Relaxed structures: MgCd2S3

The amount of Sb in MgCd2S3 was varied, by putting it in place of one S atom (next to 4 Cd) in cells of 24 and 12 atoms. In each cell the atoms and the lattice relaxed.

MgCd2S3 (Pmn21), relaxed in revPBE+D3(BJ) (GPAW):
{"group": "Pmn2_1", "cell": {"a": 4.067, "b": 12.196, "c": 5.733}, "sites": [["Cd", "2a", 0, 0.2415, 0.9987], ["Cd", "2a", 0, 0.5858, 0.9985], ["Mg", "2a", 0, 0.9207, 0.0021], ["S", "2a", 0, 0.0753, 0.7348], ["S", "2a", 0, 0.414, 0.7572], ["S", "2a", 0, 0.7586, 0.7586]]}

MgCd2S3 (Pmn21), relaxed in PBE (SIESTA):
{"group": "Pmn2_1", "cell": {"a": 4.158, "b": 12.452, "c": 5.866}, "sites": [["Cd", "2a", 0, 0.2435, 0.9994], ["Cd", "2a", 0, 0.5854, 0.9992], ["Mg", "2a", 0, 0.92, 0.0015], ["S", "2a", 0, 0.0768, 0.7379], ["S", "2a", 0, 0.4147, 0.755], ["S", "2a", 0, 0.7574, 0.7571]]}

Sb substituting for S (next to 4 Cd) in MgCd2S3 (Pmn21), 8.33% Sb, relaxed in r2SCAN (VASP):
24
Lattice="-4.0639 0.0006 -5.913 4.0639 0.0006 -5.913 0 -12.5259 0.0011" pbc="T T T"
Cd 0.007 -9.518 -11.809
Mg 0.007 -0.956 -11.793
Cd 2.032 -7.537 -8.867
Cd 2.032 -2.852 -8.865
Mg -2.032 -11.526 -8.849
Mg 2.032 -11.539 -8.813
S -0.004 -11.571 -7.437
S -0.009 -7.413 -7.338
S -0.012 -2.945 -7.324
Cd 0.096 -5.183 -6.123
Cd -0.007 -9.518 -5.896
Mg -0.007 -0.957 -5.88
S 2.032 -0.936 -4.485
S -2.032 -0.844 -4.503
S -2.032 -9.616 -4.372
S 2.032 -9.51 -4.358
S 2.032 -5.191 -4.405
Sb -2.032 -5.198 -4.328
Cd 2.032 -7.353 -2.985
Cd 2.032 -3.022 -2.985
S 0.004 -11.572 -1.524
S 0.009 -7.414 -1.425
S 0.012 -2.945 -1.411
Cd -0.096 -5.184 -0.21

Sb substituting for S (next to 4 Cd) in MgCd2S3 (Pmn21), 8.33% Sb, relaxed in PBEsol (VASP):
24
Lattice="-4.0454 -0.0019 -5.8819 4.0454 -0.0019 -5.8819 0 -12.4207 -0.004" pbc="T T T"
Cd 0.006 -9.429 -11.751
Mg 0.007 -0.968 -11.73
Mg -2.023 -11.424 -8.809
Mg 2.023 -11.431 -8.761
Cd 2.023 -2.83 -8.818
S -0.007 -11.464 -7.39
S -0.006 -7.348 -7.314
S -0.011 -2.948 -7.301
Cd 0.102 -5.153 -6.081
Cd -0.006 -9.427 -5.869
Mg -0.007 -0.966 -5.848
S 2.023 -0.948 -4.45
S -2.023 -0.839 -4.47
S -2.023 -9.52 -4.369
S 2.023 -9.41 -4.354
S 2.023 -5.154 -4.386
Sb -2.023 -5.151 -4.315
Cd 2.023 -7.287 -2.968
Cd 2.023 -3.015 -2.966
Cd -2.023 -7.472 -2.944
S 0.007 -11.462 -1.508
S 0.006 -7.346 -1.432
S 0.011 -2.946 -1.419
Cd -0.102 -5.151 -0.199

Sb substituting for S (next to 4 Cd) in MgCd2S3 (Pmn21), 8.33% Sb, relaxed in PBE (SIESTA):
24
Lattice="-4.1241 -0.002 -5.9747 4.1241 -0.002 -5.9747 0 -12.6636 -0.0042" pbc="T T T"
Cd 0.007 -9.614 -11.936
Mg 0.009 -0.985 -11.916
Cd 2.062 -7.628 -8.962
Mg -2.062 -11.653 -8.95
Mg 2.062 -11.658 -8.902
Cd 2.062 -2.874 -8.946
S -0.007 -11.692 -7.511
S -0.01 -7.494 -7.431
S -0.016 -2.998 -7.412
Cd 0.101 -5.253 -6.177
Cd -0.007 -9.612 -5.961
Mg -0.009 -0.983 -5.941
S 2.062 -5.254 -4.457
S 2.062 -0.96 -4.529
S -2.062 -0.854 -4.542
S -2.062 -9.711 -4.434
S 2.062 -9.605 -4.424
Sb -2.062 -5.248 -4.365
Cd 2.062 -7.436 -3.02
Cd 2.062 -3.068 -3.018
S 0.007 -11.69 -1.537
S 0.01 -7.492 -1.457
S 0.016 -2.996 -1.438
Cd -0.101 -5.251 -0.203

Sb substituting for S (next to 4 Cd) in MgCd2S3 (Pmn21), 16.7% Sb, relaxed in r2SCAN (VASP):
12
Lattice="-3.9598 0 0 0 -0.0014 -6.1267 0 -12.6246 -0.0033" pbc="T T T"
Cd 0 -9.624 -6.099
Mg 0 -0.932 -6.076
S -1.98 -0.845 -4.626
S -1.98 -9.694 -4.506
Sb -1.98 -5.238 -4.506
Cd -1.98 -7.608 -3.067
Cd -1.98 -2.865 -3.061
Mg -1.98 -11.626 -3.006
S 0 -11.661 -1.546
S 0 -7.558 -1.467
S 0 -2.883 -1.447
Cd 0 -5.224 -0.435

Sb substituting for S (next to 4 Cd) in MgCd2S3 (Pmn21), 16.7% Sb, relaxed in PBEsol (VASP):
12
Lattice="-3.9335 0 0 0 -0.0059 -6.1068 0 -12.509 -0.0127" pbc="T T T"
Cd 0 -9.528 -6.087
Mg 0 -0.943 -6.05
S -1.967 -0.847 -4.596
S -1.967 -9.591 -4.513
Sb -1.967 -5.192 -4.501
Cd -1.967 -7.535 -3.067
Cd -1.967 -2.852 -3.052
Mg -1.967 -11.51 -2.997
S 0 -11.542 -1.531
S 0 -7.488 -1.483
S 0 -2.876 -1.458
Cd 0 -5.189 -0.435

Sb substituting for S (next to 4 Cd) in MgCd2S3 (Pmn21), 16.7% Sb, relaxed in revPBE+D3(BJ) (GPAW):
12
Lattice="-3.8709 0 0 0 -0.0044 -6.1074 0 -12.4856 -0.0094" pbc="T T T"
Cd 0 -9.526 -6.09
Mg 0 -0.93 -6.054
S -1.935 -0.821 -4.602
S -1.935 -9.599 -4.485
Sb -1.935 -5.174 -4.492
Cd -1.935 -7.527 -3.085
Cd -1.935 -2.822 -3.07
Mg -1.935 -11.5 -2.99
S 0 -11.539 -1.53
S 0 -7.484 -1.458
S 0 -2.847 -1.433
Cd 0 -5.172 -0.467

Sb substituting for S (next to 4 Cd) in MgCd2S3 (Pmn21), 16.7% Sb, relaxed in PBE (SIESTA):
12
Lattice="-4.0177 0 0 0 -0.0018 -6.196 0 -12.7692 -0.0041" pbc="T T T"
Cd 0 -9.721 -6.164
Mg 0 -0.952 -6.139
S -2.009 -0.859 -4.672
S -2.009 -9.799 -4.571
Sb -2.009 -5.297 -4.551
Cd -2.009 -7.706 -3.099
Cd -2.009 -2.891 -3.088
Mg -2.009 -11.753 -3.035
S 0 -11.785 -1.554
S 0 -7.646 -1.499
S 0 -2.927 -1.475
Cd 0 -5.292 -0.451
